Relaxed structures: Hg2Zn3S2Se3

In Hg2Zn3S2Se3, every Hg atom was replaced by Be, Mg or Pb. Each began in the structure of Hg2Zn3S2Se3, and the atoms and the lattice relaxed within its symmetry.

Hg2Zn3S2Se3 (R3m), relaxed in r2SCAN (our DFT code):
{"group": "R3m", "cell": {"a": 4.056, "c": 50.473}, "sites": [["Hg", "3a", 0, 0, 0.1994], ["Hg", "3a", 0, 0, 0.7965], ["S", "3a", 0, 0, 0.1498], ["S", "3a", 0, 0, 0.3487], ["Se", "3a", 0, 0, 0.5563], ["Se", "3a", 0, 0, 0.7441], ["Se", "3a", 0, 0, 0.9536], ["Zn", "3a", 0, 0, 0.0021], ["Zn", "3a", 0, 0, 0.3949], ["Zn", "3a", 0, 0, 0.6045]]}

Hg2Zn3S2Se3 (R3m), relaxed in PBE0 (our DFT code):
{"group": "R3m", "cell": {"a": 4.075, "c": 50.426}, "sites": [["Hg", "3a", 0, 0, 0.1995], ["Hg", "3a", 0, 0, 0.7971], ["S", "3a", 0, 0, 0.1496], ["S", "3a", 0, 0, 0.3488], ["Se", "3a", 0, 0, 0.5555], ["Se", "3a", 0, 0, 0.7446], ["Se", "3a", 0, 0, 0.9533], ["Zn", "3a", 0, 0, 0.0021], ["Zn", "3a", 0, 0, 0.3953], ["Zn", "3a", 0, 0, 0.6042]]}

Hg2Zn3S2Se3 (R3m), relaxed in HSE06 (our DFT code):
{"group": "R3m", "cell": {"a": 4.08, "c": 50.456}, "sites": [["Hg", "3a", 0, 0, 0.1995], ["Hg", "3a", 0, 0, 0.7971], ["S", "3a", 0, 0, 0.1496], ["S", "3a", 0, 0, 0.3488], ["Se", "3a", 0, 0, 0.5554], ["Se", "3a", 0, 0, 0.7447], ["Se", "3a", 0, 0, 0.9532], ["Zn", "3a", 0, 0, 0.0021], ["Zn", "3a", 0, 0, 0.3953], ["Zn", "3a", 0, 0, 0.6041]]}

Hg2Zn3S2Se3 (R3m), relaxed in WC (SIESTA):
{"group": "R3m", "cell": {"a": 4.058, "c": 50.474}, "sites": [["Hg", "3a", 0, 0, 0.2032], ["Hg", "3a", 0, 0, 0.8007], ["S", "3a", 0, 0, 0.6515], ["S", "3a", 0, 0, 0.8505], ["Se", "3a", 0, 0, 0.0463], ["Se", "3a", 0, 0, 0.2556], ["Se", "3a", 0, 0, 0.444], ["Zn", "3a", 0, 0, 0.3953], ["Zn", "3a", 0, 0, 0.6054], ["Zn", "3a", 0, 0, 0.9974]]}

Be2Zn3S2Se3 (R3m), relaxed in r2SCAN (our DFT code):
{"group": "R3m", "cell": {"a": 3.787, "c": 46.652}, "sites": [["Be", "3a", 0, 0, 0.1949], ["Be", "3a", 0, 0, 0.8035], ["S", "3a", 0, 0, 0.1499], ["S", "3a", 0, 0, 0.3525], ["Se", "3a", 0, 0, 0.5436], ["Se", "3a", 0, 0, 0.756], ["Se", "3a", 0, 0, 0.9498], ["Zn", "3a", 0, 0, 0.002], ["Zn", "3a", 0, 0, 0.402], ["Zn", "3a", 0, 0, 0.5957]]}

Be2Zn3S2Se3 (R3m), relaxed in PBEsol (our DFT code):
{"group": "R3m", "cell": {"a": 3.763, "c": 46.38}, "sites": [["Be", "3a", 0, 0, 0.1949], ["Be", "3a", 0, 0, 0.8038], ["S", "3a", 0, 0, 0.1498], ["S", "3a", 0, 0, 0.3525], ["Se", "3a", 0, 0, 0.5434], ["Se", "3a", 0, 0, 0.7562], ["Se", "3a", 0, 0, 0.9498], ["Zn", "3a", 0, 0, 0.0021], ["Zn", "3a", 0, 0, 0.402], ["Zn", "3a", 0, 0, 0.5956]]}

Be2Zn3S2Se3 (R3m), relaxed in PBE0 (our DFT code):
{"group": "R3m", "cell": {"a": 3.793, "c": 46.8}, "sites": [["Be", "3a", 0, 0, 0.1963], ["Be", "3a", 0, 0, 0.8054], ["S", "3a", 0, 0, 0.6473], ["S", "3a", 0, 0, 0.8501], ["Se", "3a", 0, 0, 0.0503], ["Se", "3a", 0, 0, 0.2435], ["Se", "3a", 0, 0, 0.4569], ["Zn", "3a", 0, 0, 0.4046], ["Zn", "3a", 0, 0, 0.5977], ["Zn", "3a", 0, 0, 0.998]]}

Be2Zn3S2Se3 (R3m), relaxed in HSE06 (our DFT code):
{"group": "R3m", "cell": {"a": 3.795, "c": 46.831}, "sites": [["Be", "3a", 0, 0, 0.1962], ["Be", "3a", 0, 0, 0.8054], ["S", "3a", 0, 0, 0.6473], ["S", "3a", 0, 0, 0.8501], ["Se", "3a", 0, 0, 0.0503], ["Se", "3a", 0, 0, 0.2435], ["Se", "3a", 0, 0, 0.4569], ["Zn", "3a", 0, 0, 0.4046], ["Zn", "3a", 0, 0, 0.5976], ["Zn", "3a", 0, 0, 0.998]]}

Mg2Zn3S2Se3 (R3m), relaxed in r2SCAN (our DFT code):
{"group": "R3m", "cell": {"a": 4.0, "c": 49.213}, "sites": [["Mg", "3a", 0, 0, 0.1992], ["Mg", "3a", 0, 0, 0.7995], ["S", "3a", 0, 0, 0.1494], ["S", "3a", 0, 0, 0.3493], ["Se", "3a", 0, 0, 0.5524], ["Se", "3a", 0, 0, 0.7471], ["Se", "3a", 0, 0, 0.9522], ["Zn", "3a", 0, 0, 0.0021], ["Zn", "3a", 0, 0, 0.3966], ["Zn", "3a", 0, 0, 0.6022]]}

Mg2Zn3S2Se3 (R3m), relaxed in PBEsol (our DFT code):
{"group": "R3m", "cell": {"a": 3.98, "c": 49.073}, "sites": [["Mg", "3a", 0, 0, 0.1992], ["Mg", "3a", 0, 0, 0.7992], ["S", "3a", 0, 0, 0.1494], ["S", "3a", 0, 0, 0.3491], ["Se", "3a", 0, 0, 0.5529], ["Se", "3a", 0, 0, 0.7468], ["Se", "3a", 0, 0, 0.9524], ["Zn", "3a", 0, 0, 0.0022], ["Zn", "3a", 0, 0, 0.3964], ["Zn", "3a", 0, 0, 0.6025]]}

Mg2Zn3S2Se3 (R3m), relaxed in PBE0 (our DFT code):
{"group": "R3m", "cell": {"a": 4.013, "c": 49.37}, "sites": [["Mg", "3a", 0, 0, 0.199], ["Mg", "3a", 0, 0, 0.7997], ["S", "3a", 0, 0, 0.1494], ["S", "3a", 0, 0, 0.3494], ["Se", "3a", 0, 0, 0.5521], ["Se", "3a", 0, 0, 0.7474], ["Se", "3a", 0, 0, 0.9521], ["Zn", "3a", 0, 0, 0.0021], ["Zn", "3a", 0, 0, 0.3969], ["Zn", "3a", 0, 0, 0.602]]}

Mg2Zn3S2Se3 (R3m), relaxed in HSE06 (our DFT code):
{"group": "R3m", "cell": {"a": 4.017, "c": 49.397}, "sites": [["Mg", "3a", 0, 0, 0.2003], ["Mg", "3a", 0, 0, 0.801], ["S", "3a", 0, 0, 0.6506], ["S", "3a", 0, 0, 0.8506], ["Se", "3a", 0, 0, 0.0479], ["Se", "3a", 0, 0, 0.2525], ["Se", "3a", 0, 0, 0.4479], ["Zn", "3a", 0, 0, 0.3981], ["Zn", "3a", 0, 0, 0.6031], ["Zn", "3a", 0, 0, 0.9979]]}

Pb2Zn3S2Se3 (R3m), unstable to distortion according to a learned potential, relaxed in r2SCAN (our DFT code):
{"group": "R3m", "cell": {"a": 4.013, "c": 57.285}, "sites": [["Pb", "3a", 0, 0, 0.2052], ["Pb", "3a", 0, 0, 0.7915], ["S", "3a", 0, 0, 0.1505], ["S", "3a", 0, 0, 0.3449], ["Se", "3a", 0, 0, 0.5669], ["Se", "3a", 0, 0, 0.734], ["Se", "3a", 0, 0, 0.9571], ["Zn", "3a", 0, 0, 0.0017], ["Zn", "3a", 0, 0, 0.387], ["Zn", "3a", 0, 0, 0.6112]]}

Pb2Zn3S2Se3 (R3m), unstable to distortion according to a learned potential, relaxed in PBEsol (our DFT code):
{"group": "R3m", "cell": {"a": 3.984, "c": 56.577}, "sites": [["Pb", "3a", 0, 0, 0.2087], ["Pb", "3a", 0, 0, 0.7956], ["S", "3a", 0, 0, 0.6548], ["S", "3a", 0, 0, 0.8492], ["Se", "3a", 0, 0, 0.0428], ["Se", "3a", 0, 0, 0.2653], ["Se", "3a", 0, 0, 0.4334], ["Zn", "3a", 0, 0, 0.3892], ["Zn", "3a", 0, 0, 0.6127], ["Zn", "3a", 0, 0, 0.9983]]}

Pb2Zn3S2Se3 (R3m), unstable to distortion according to a learned potential, relaxed in PBE0 (our DFT code):
{"group": "R3m", "cell": {"a": 4.036, "c": 57.423}, "sites": [["Pb", "3a", 0, 0, 0.2082], ["Pb", "3a", 0, 0, 0.7947], ["S", "3a", 0, 0, 0.6551], ["S", "3a", 0, 0, 0.8497], ["Se", "3a", 0, 0, 0.0431], ["Se", "3a", 0, 0, 0.2658], ["Se", "3a", 0, 0, 0.4336], ["Zn", "3a", 0, 0, 0.3888], ["Zn", "3a", 0, 0, 0.6127], ["Zn", "3a", 0, 0, 0.9982]]}

Pb2Zn3S2Se3 (R3m), unstable to distortion according to a learned potential, relaxed in HSE06 (our DFT code):
{"group": "R3m", "cell": {"a": 4.041, "c": 57.398}, "sites": [["Pb", "3a", 0, 0, 0.2052], ["Pb", "3a", 0, 0, 0.7919], ["S", "3a", 0, 0, 0.1504], ["S", "3a", 0, 0, 0.3449], ["Se", "3a", 0, 0, 0.5663], ["Se", "3a", 0, 0, 0.7343], ["Se", "3a", 0, 0, 0.9569], ["Zn", "3a", 0, 0, 0.0018], ["Zn", "3a", 0, 0, 0.3874], ["Zn", "3a", 0, 0, 0.6111]]}

Pb2Zn3S2Se3 (R3m), unstable to distortion according to a learned potential, relaxed in WC (SIESTA):
{"group": "R3m", "cell": {"a": 4.028, "c": 56.671}, "sites": [["Pb", "3a", 0, 0, 0.2039], ["Pb", "3a", 0, 0, 0.7911], ["S", "3a", 0, 0, 0.1508], ["S", "3a", 0, 0, 0.3453], ["Se", "3a", 0, 0, 0.5663], ["Se", "3a", 0, 0, 0.7352], ["Se", "3a", 0, 0, 0.9573], ["Zn", "3a", 0, 0, 0.002], ["Zn", "3a", 0, 0, 0.3873], ["Zn", "3a", 0, 0, 0.6108]]}

Pb2Zn3S2Se3 (R3m), held on the lattice of Hg2Zn3S2Se3, relaxed in r2SCAN (our DFT code):
{"group": "R3m", "cell": {"a": 4.056, "c": 50.474}, "sites": [["Pb", "3a", 0, 0, 0.2097], ["Pb", "3a", 0, 0, 0.7959], ["S", "3a", 0, 0, 0.656], ["S", "3a", 0, 0, 0.8504], ["Se", "3a", 0, 0, 0.0438], ["Se", "3a", 0, 0, 0.2671], ["Se", "3a", 0, 0, 0.4333], ["Zn", "3a", 0, 0, 0.3863], ["Zn", "3a", 0, 0, 0.611], ["Zn", "3a", 0, 0, 0.9964]]}

Pb2Zn3S2Se3 (R3m), held on the lattice of Hg2Zn3S2Se3, relaxed in PBEsol (our DFT code):
{"group": "R3m", "cell": {"a": 4.031, "c": 50.071}, "sites": [["Pb", "3a", 0, 0, 0.2038], ["Pb", "3a", 0, 0, 0.7902], ["S", "3a", 0, 0, 0.1496], ["S", "3a", 0, 0, 0.3438], ["Se", "3a", 0, 0, 0.5667], ["Se", "3a", 0, 0, 0.7329], ["Se", "3a", 0, 0, 0.9563], ["Zn", "3a", 0, 0, 0.0038], ["Zn", "3a", 0, 0, 0.389], ["Zn", "3a", 0, 0, 0.6138]]}

Pb2Zn3S2Se3 (R3m), held on the lattice of Hg2Zn3S2Se3, relaxed in PBE0 (our DFT code):
{"group": "R3m", "cell": {"a": 4.076, "c": 50.423}, "sites": [["Pb", "3a", 0, 0, 0.2093], ["Pb", "3a", 0, 0, 0.7958], ["S", "3a", 0, 0, 0.6561], ["S", "3a", 0, 0, 0.8506], ["Se", "3a", 0, 0, 0.044], ["Se", "3a", 0, 0, 0.2669], ["Se", "3a", 0, 0, 0.4337], ["Zn", "3a", 0, 0, 0.3864], ["Zn", "3a", 0, 0, 0.6109], ["Zn", "3a", 0, 0, 0.9964]]}

Pb2Zn3S2Se3 (R3m), held on the lattice of Hg2Zn3S2Se3, relaxed in HSE06 (our DFT code):
{"group": "R3m", "cell": {"a": 4.08, "c": 50.453}, "sites": [["Pb", "3a", 0, 0, 0.2093], ["Pb", "3a", 0, 0, 0.7958], ["S", "3a", 0, 0, 0.656], ["S", "3a", 0, 0, 0.8506], ["Se", "3a", 0, 0, 0.044], ["Se", "3a", 0, 0, 0.2668], ["Se", "3a", 0, 0, 0.4338], ["Zn", "3a", 0, 0, 0.3865], ["Zn", "3a", 0, 0, 0.6108], ["Zn", "3a", 0, 0, 0.9965]]}
